Relaxed structures: NbS2

The crystal structure of NbS2 was changed from R3m to octahedral (1T), trigonal prismatic (2H) or pyrite. The composition was held, and the atoms and the lattice relaxed within each structure's symmetry.

NbS2 (P63/mmc), relaxed in LDA (GPAW):
{"group": "P6_3/mmc", "cell": {"a": 3.276, "c": 11.798}, "sites": [["Nb", "2c", "1/3", "2/3", 0.25], ["S", "4f", "1/3", "2/3", 0.6189]]}

NbS2 (Pa-3), unstable to distortion according to a learned potential, relaxed in LDA (GPAW):
{"group": "Pa-3", "cell": {"a": 5.977}, "sites": [["Nb", "4a", 0, 0, 0], ["S", "8c", 0.1428, 0.6428, 0.8572]]}
